Relaxed structures: Ti2MnRh2CuGa2

One point defect at a time was put into Ti2MnRh2CuGa2: Cu vacancy; Rh-on-Cu antisite; Mn-on-Rh antisite (8-fold site). The perfect cell has 32 atoms. Its lattice was held, and the atoms relaxed.

Ti2MnRh2CuGa2 (P-4m2), relaxed in r2SCAN+rVV10:
{"group": "P-4m2", "cell": {"a": 4.199, "c": 6.048}, "sites": [["Cu", "1c", 0.5, 0.5, 0.5], ["Ga", "2g", 0, 0.5, 0.7526], ["Mn", "1a", 0, 0, 0], ["Rh", "1b", 0.5, 0.5, 0], ["Rh", "1d", 0, 0, 0.5], ["Ti", "2g", 0, 0.5, 0.2392]]}

A neutral Cu vacancy in Ti2MnRh2CuGa2 (P-4m2), 32-atom cell, relaxed in r2SCAN:
{"group": "I-4m2", "cell": {"a": 8.422, "c": 12.136}, "sites": [["Cu", "2d", 0, 0.5, 0.75], ["Cu", "4e", 0, 0, 0.2519], ["Ga", "8i", 0, 0.248, 0.6218], ["Ga", "8i", 0, 0.2524, 0.1257], ["Mn", "8g", 0.2493, 0.2493, 0], ["Rh", "2a", 0, 0, 0], ["Rh", "2b", 0, 0, 0.5], ["Rh", "4f", 0, 0.5, 0.5013], ["Rh", "8h", 0.2474, 0.2526, 0.75], ["Ti", "8i", 0, 0.2492, 0.8815], ["Ti", "8i", 0, 0.2579, 0.3763]]}

A neutral Cu vacancy in Ti2MnRh2CuGa2 (P-4m2), 32-atom cell, relaxed in PBEsol:
{"group": "I-4m2", "cell": {"a": 8.377, "c": 12.086}, "sites": [["Cu", "2d", 0, 0.5, 0.75], ["Cu", "4e", 0, 0, 0.2517], ["Ga", "8i", 0, 0.2481, 0.6224], ["Ga", "8i", 0, 0.2529, 0.1267], ["Mn", "8g", 0.2494, 0.2494, 0], ["Rh", "2a", 0, 0, 0], ["Rh", "2b", 0, 0, 0.5], ["Rh", "4f", 0, 0.5, 0.5011], ["Rh", "8h", 0.2472, 0.2528, 0.75], ["Ti", "8i", 0, 0.2492, 0.8815], ["Ti", "8i", 0, 0.2578, 0.3762]]}

A neutral Cu vacancy in Ti2MnRh2CuGa2 (P-4m2), 32-atom cell, relaxed in r2SCAN+rVV10:
{"group": "I-4m2", "cell": {"a": 8.398, "c": 12.095}, "sites": [["Cu", "2d", 0, 0.5, 0.75], ["Cu", "4e", 0, 0, 0.2519], ["Ga", "8i", 0, 0.248, 0.6219], ["Ga", "8i", 0, 0.2525, 0.1258], ["Mn", "8g", 0.2494, 0.2494, 0], ["Rh", "2a", 0, 0, 0], ["Rh", "2b", 0, 0, 0.5], ["Rh", "4f", 0, 0.5, 0.5013], ["Rh", "8h", 0.2473, 0.2527, 0.75], ["Ti", "8i", 0, 0.2491, 0.8813], ["Ti", "8i", 0, 0.258, 0.3761]]}

A neutral Rh-on-Cu antisite in Ti2MnRh2CuGa2 (P-4m2), 32-atom cell, relaxed in r2SCAN:
{"group": "I-4m2", "cell": {"a": 8.422, "c": 12.136}, "sites": [["Cu", "2d", 0, 0.5, 0.75], ["Cu", "4e", 0, 0, 0.2512], ["Ga", "8i", 0, 0.2472, 0.1231], ["Ga", "8i", 0, 0.2513, 0.6225], ["Mn", "8g", 0.2499, 0.2499, 0], ["Rh", "2a", 0, 0, 0], ["Rh", "2b", 0, 0, 0.5], ["Rh", "2c", 0, 0.5, 0.25], ["Rh", "4f", 0, 0.5, 0.0024], ["Rh", "8h", 0.2489, 0.2511, 0.75], ["Ti", "8i", 0, 0.2498, 0.38], ["Ti", "8i", 0, 0.2512, 0.8809]]}

A neutral Rh-on-Cu antisite in Ti2MnRh2CuGa2 (P-4m2), 32-atom cell, relaxed in PBEsol:
{"group": "I-4m2", "cell": {"a": 8.377, "c": 12.086}, "sites": [["Cu", "2d", 0, 0.5, 0.75], ["Cu", "4e", 0, 0, 0.2512], ["Ga", "8i", 0, 0.2469, 0.1237], ["Ga", "8i", 0, 0.2513, 0.6231], ["Mn", "8g", 0.2499, 0.2499, 0], ["Rh", "2a", 0, 0, 0], ["Rh", "2b", 0, 0, 0.5], ["Rh", "2c", 0, 0.5, 0.25], ["Rh", "4f", 0, 0.5, 0.0025], ["Rh", "8h", 0.2489, 0.2511, 0.75], ["Ti", "8i", 0, 0.2497, 0.3801], ["Ti", "8i", 0, 0.2511, 0.881]]}

A neutral Rh-on-Cu antisite in Ti2MnRh2CuGa2 (P-4m2), 32-atom cell, relaxed in r2SCAN+rVV10:
{"group": "I-4m2", "cell": {"a": 8.398, "c": 12.095}, "sites": [["Cu", "2d", 0, 0.5, 0.75], ["Cu", "4e", 0, 0, 0.2511], ["Ga", "8i", 0, 0.2471, 0.1231], ["Ga", "8i", 0, 0.2513, 0.6226], ["Mn", "8g", 0.2499, 0.2499, 0], ["Rh", "2a", 0, 0, 0], ["Rh", "2b", 0, 0, 0.5], ["Rh", "2c", 0, 0.5, 0.25], ["Rh", "4f", 0, 0.5, 0.0024], ["Rh", "8h", 0.249, 0.251, 0.75], ["Ti", "8i", 0, 0.2497, 0.3799], ["Ti", "8i", 0, 0.2512, 0.8807]]}

A neutral Mn-on-Rh antisite (8-fold site) in Ti2MnRh2CuGa2 (P-4m2), 32-atom cell, relaxed in r2SCAN:
{"group": "I-4m2", "cell": {"a": 8.422, "c": 12.136}, "sites": [["Cu", "2c", 0, 0.5, 0.25], ["Cu", "2d", 0, 0.5, 0.75], ["Cu", "4e", 0, 0, 0.2466], ["Ga", "8i", 0, 0.2435, 0.1197], ["Ga", "8i", 0, 0.2503, 0.6237], ["Mn", "2a", 0, 0, 0], ["Mn", "8g", 0.2491, 0.2491, 0.5], ["Rh", "2b", 0, 0, 0.5], ["Rh", "4f", 0, 0.5, 0.0011], ["Rh", "8h", 0.2497, 0.2503, 0.25], ["Ti", "8i", 0, 0.2448, 0.8842], ["Ti", "8i", 0, 0.2503, 0.3804]]}

A neutral Mn-on-Rh antisite (8-fold site) in Ti2MnRh2CuGa2 (P-4m2), 32-atom cell, relaxed in PBEsol:
{"group": "I-4m2", "cell": {"a": 8.377, "c": 12.086}, "sites": [["Cu", "2a", 0, 0, 0], ["Cu", "2b", 0, 0, 0.5], ["Cu", "4f", 0, 0.5, 0.5025], ["Ga", "8i", 0, 0.2496, 0.3744], ["Ga", "8i", 0, 0.2562, 0.8705], ["Mn", "2d", 0, 0.5, 0.75], ["Mn", "8h", 0.2494, 0.2506, 0.25], ["Rh", "2c", 0, 0.5, 0.25], ["Rh", "4e", 0, 0, 0.2493], ["Rh", "8g", 0.2494, 0.2494, 0], ["Ti", "8i", 0, 0.2496, 0.1306], ["Ti", "8i", 0, 0.2554, 0.634]]}

A neutral Mn-on-Rh antisite (8-fold site) in Ti2MnRh2CuGa2 (P-4m2), 32-atom cell, relaxed in r2SCAN+rVV10:
{"group": "I-4m2", "cell": {"a": 8.398, "c": 12.095}, "sites": [["Cu", "2a", 0, 0, 0], ["Cu", "2b", 0, 0, 0.5], ["Cu", "4f", 0, 0.5, 0.5032], ["Ga", "8i", 0, 0.2496, 0.3738], ["Ga", "8i", 0, 0.2564, 0.8698], ["Mn", "2d", 0, 0.5, 0.75], ["Mn", "8h", 0.2491, 0.2509, 0.25], ["Rh", "2c", 0, 0.5, 0.25], ["Rh", "4e", 0, 0, 0.249], ["Rh", "8g", 0.2497, 0.2497, 0], ["Ti", "8i", 0, 0.2496, 0.1303], ["Ti", "8i", 0, 0.2552, 0.634]]}
